Relaxed structures: Ta5Ti3C8

In Ta5Ti3C8, one Ti atom in 6 (site 2 of 2) was replaced by Mg, Nb or W. All runs used one cell of 32 atoms, in which the atoms and the lattice relaxed.

Ta5Ti3C8 (C222), relaxed in r2SCAN:
{"group": "C222", "cell": {"a": 6.249, "b": 8.828, "c": 6.243}, "sites": [["C", "4g", 0, 0.2495, 0], ["C", "4h", 0, 0.2515, 0.5], ["C", "8l", 0.2488, 0.4977, 0.7486], ["Ta", "2a", 0, 0, 0], ["Ta", "2b", 0, 0.5, 0], ["Ta", "2d", 0, 0, 0.5], ["Ta", "4k", 0.25, 0.25, 0.2522], ["Ti", "2c", 0, 0.5, 0.5], ["Ti", "4k", 0.25, 0.25, 0.7484]]}

Ta5Ti3C8 (C222), relaxed in PBEsol:
{"group": "C222", "cell": {"a": 6.213, "b": 8.774, "c": 6.208}, "sites": [["C", "4g", 0, 0.2495, 0], ["C", "4h", 0, 0.2519, 0.5], ["C", "8l", 0.2484, 0.4974, 0.7482], ["Ta", "2a", 0, 0, 0], ["Ta", "2b", 0, 0.5, 0], ["Ta", "2d", 0, 0, 0.5], ["Ta", "4k", 0.25, 0.25, 0.252], ["Ti", "2c", 0, 0.5, 0.5], ["Ti", "4k", 0.25, 0.25, 0.7484]]}

Ta5Ti3C8 (C222), relaxed in HSE06:
{"group": "C222", "cell": {"a": 6.226, "b": 8.794, "c": 6.218}, "sites": [["C", "4g", 0, 0.2493, 0], ["C", "4h", 0, 0.2522, 0.5], ["C", "8l", 0.2483, 0.4968, 0.7479], ["Ta", "2a", 0, 0, 0], ["Ta", "2b", 0, 0.5, 0], ["Ta", "2d", 0, 0, 0.5], ["Ta", "4k", 0.25, 0.25, 0.2515], ["Ti", "2c", 0, 0.5, 0.5], ["Ti", "4k", 0.25, 0.25, 0.7483]]}

Mg substituting for Ti (site 2 of 2) in Ta5Ti3C8 (C222), 1 in 6, relaxed in r2SCAN:
{"group": "I222", "cell": {"a": 6.254, "b": 8.853, "c": 12.507}, "sites": [["C", "4g", 0, 0.2512, 0], ["C", "4h", 0, 0.2472, 0.5], ["C", "8k", 0, 0.2495, 0.7499], ["C", "8k", 0.2459, 0.0015, 0.1272], ["C", "8k", 0.248, 0.4984, 0.1237], ["Mg", "2b", 0, 0.5, 0.5], ["Ta", "2a", 0, 0, 0], ["Ta", "2c", 0, 0, 0.5], ["Ta", "4i", 0, 0, 0.2533], ["Ta", "4j", 0, 0.5, 0.2495], ["Ta", "8k", 0.2497, 0.2521, 0.3764], ["Ti", "2d", 0, 0.5, 0], ["Ti", "8k", 0.2498, 0.2522, 0.6243]]}

Mg substituting for Ti (site 2 of 2) in Ta5Ti3C8 (C222), 1 in 6, relaxed in PBEsol:
{"group": "I222", "cell": {"a": 6.219, "b": 8.802, "c": 12.436}, "sites": [["C", "4g", 0, 0.2517, 0], ["C", "4h", 0, 0.2475, 0.5], ["C", "8k", 0, 0.2495, 0.7499], ["C", "8k", 0.2461, 0.002, 0.127], ["C", "8k", 0.2476, 0.4979, 0.1235], ["Mg", "2b", 0, 0.5, 0.5], ["Ta", "2a", 0, 0, 0], ["Ta", "2c", 0, 0, 0.5], ["Ta", "4i", 0, 0, 0.2531], ["Ta", "4j", 0, 0.5, 0.2495], ["Ta", "8k", 0.2498, 0.2517, 0.3762], ["Ti", "2d", 0, 0.5, 0], ["Ti", "8k", 0.2499, 0.2517, 0.6244]]}

Mg substituting for Ti (site 2 of 2) in Ta5Ti3C8 (C222), 1 in 6, relaxed in HSE06:
{"group": "I222", "cell": {"a": 6.231, "b": 8.821, "c": 12.464}, "sites": [["C", "4g", 0, 0.2518, 0], ["C", "4h", 0, 0.2474, 0.5], ["C", "8k", 0.0001, 0.2494, 0.75], ["C", "8k", 0.2459, 0.0024, 0.1271], ["C", "8k", 0.2475, 0.4976, 0.1234], ["Mg", "2b", 0, 0.5, 0.5], ["Ta", "2a", 0, 0, 0], ["Ta", "2c", 0, 0, 0.5], ["Ta", "4i", 0, 0, 0.2537], ["Ta", "4j", 0, 0.5, 0.2496], ["Ta", "8k", 0.2499, 0.2525, 0.3762], ["Ti", "2d", 0, 0.5, 0], ["Ti", "8k", 0.2498, 0.2526, 0.6243]]}

Nb substituting for Ti (site 2 of 2) in Ta5Ti3C8 (C222), 1 in 6, relaxed in r2SCAN:
{"group": "I222", "cell": {"a": 6.261, "b": 8.847, "c": 12.517}, "sites": [["C", "4g", 0, 0.2513, 0], ["C", "4h", 0, 0.2486, 0.5], ["C", "8k", 0, 0.25, 0.7499], ["C", "8k", 0.2485, 0.4977, 0.1243], ["C", "8k", 0.2485, 0.0026, 0.1258], ["Nb", "2b", 0, 0.5, 0.5], ["Ta", "2a", 0, 0, 0], ["Ta", "2c", 0, 0, 0.5], ["Ta", "4i", 0, 0, 0.2496], ["Ta", "4j", 0, 0.5, 0.2494], ["Ta", "8k", 0.2492, 0.2507, 0.8759], ["Ti", "2d", 0, 0.5, 0], ["Ti", "8k", 0.2491, 0.251, 0.1245]]}

Nb substituting for Ti (site 2 of 2) in Ta5Ti3C8 (C222), 1 in 6, relaxed in PBEsol:
{"group": "I222", "cell": {"a": 6.224, "b": 8.793, "c": 12.448}, "sites": [["C", "4g", 0, 0.2517, 0], ["C", "4h", 0, 0.249, 0.5], ["C", "8k", 0, 0.2499, 0.7498], ["C", "8k", 0.2481, 0.4974, 0.124], ["C", "8k", 0.2488, 0.0029, 0.1257], ["Nb", "2b", 0, 0.5, 0.5], ["Ta", "2a", 0, 0, 0], ["Ta", "2c", 0, 0, 0.5], ["Ta", "4i", 0, 0, 0.2499], ["Ta", "4j", 0, 0.5, 0.2494], ["Ta", "8k", 0.2492, 0.2507, 0.8758], ["Ti", "2d", 0, 0.5, 0], ["Ti", "8k", 0.2492, 0.2509, 0.1245]]}

Nb substituting for Ti (site 2 of 2) in Ta5Ti3C8 (C222), 1 in 6, relaxed in HSE06:
{"group": "I222", "cell": {"a": 6.238, "b": 8.812, "c": 12.467}, "sites": [["C", "4g", 0, 0.2521, 0], ["C", "4h", 0, 0.2489, 0.5], ["C", "8k", 0.0001, 0.2499, 0.7498], ["C", "8k", 0.248, 0.4968, 0.124], ["C", "8k", 0.2489, 0.0036, 0.1256], ["Nb", "2b", 0, 0.5, 0.5], ["Ta", "2a", 0, 0, 0], ["Ta", "2c", 0, 0, 0.5], ["Ta", "4i", 0, 0, 0.2496], ["Ta", "4j", 0, 0.5, 0.2495], ["Ta", "8k", 0.2493, 0.2503, 0.8758], ["Ti", "2d", 0, 0.5, 0], ["Ti", "8k", 0.249, 0.2507, 0.1245]]}

W substituting for Ti (site 2 of 2) in Ta5Ti3C8 (C222), 1 in 6, relaxed in r2SCAN:
{"group": "I222", "cell": {"a": 6.245, "b": 8.833, "c": 12.492}, "sites": [["C", "4g", 0, 0.2509, 0], ["C", "4h", 0, 0.2504, 0.5], ["C", "8k", 0.0002, 0.2503, 0.7498], ["C", "8k", 0.2489, 0.498, 0.1247], ["C", "8k", 0.2491, 0.497, 0.6244], ["Ta", "2a", 0, 0, 0], ["Ta", "2c", 0, 0, 0.5], ["Ta", "4i", 0, 0, 0.2491], ["Ta", "4j", 0, 0.5, 0.2499], ["Ta", "8k", 0.2494, 0.2498, 0.8761], ["Ti", "2d", 0, 0.5, 0], ["Ti", "8k", 0.2494, 0.2504, 0.1244], ["W", "2b", 0, 0.5, 0.5]]}

W substituting for Ti (site 2 of 2) in Ta5Ti3C8 (C222), 1 in 6, relaxed in PBEsol:
{"group": "I222", "cell": {"a": 6.209, "b": 8.781, "c": 12.424}, "sites": [["C", "4g", 0, 0.2514, 0], ["C", "4h", 0, 0.2509, 0.5], ["C", "8k", 0.0001, 0.2502, 0.7498], ["C", "8k", 0.2484, 0.4976, 0.1244], ["C", "8k", 0.2488, 0.4968, 0.6242], ["Ta", "2a", 0, 0, 0], ["Ta", "2c", 0, 0, 0.5], ["Ta", "4i", 0, 0, 0.2492], ["Ta", "4j", 0, 0.5, 0.2497], ["Ta", "8k", 0.2493, 0.2501, 0.8759], ["Ti", "2d", 0, 0.5, 0], ["Ti", "8k", 0.2494, 0.2506, 0.1244], ["W", "2b", 0, 0.5, 0.5]]}

W substituting for Ti (site 2 of 2) in Ta5Ti3C8 (C222), 1 in 6, relaxed in HSE06:
{"group": "I222", "cell": {"a": 6.222, "b": 8.797, "c": 12.446}, "sites": [["C", "4g", 0, 0.2516, 0], ["C", "4h", 0, 0.2503, 0.5], ["C", "8k", 0.0002, 0.2503, 0.7498], ["C", "8k", 0.2484, 0.4971, 0.1244], ["C", "8k", 0.2493, 0.496, 0.6244], ["Ta", "2a", 0, 0, 0], ["Ta", "2c", 0, 0, 0.5], ["Ta", "4i", 0, 0, 0.2492], ["Ta", "4j", 0, 0.5, 0.2501], ["Ta", "8k", 0.2495, 0.2492, 0.8761], ["Ti", "2d", 0, 0.5, 0], ["Ti", "8k", 0.2493, 0.25, 0.1244], ["W", "2b", 0, 0.5, 0.5]]}
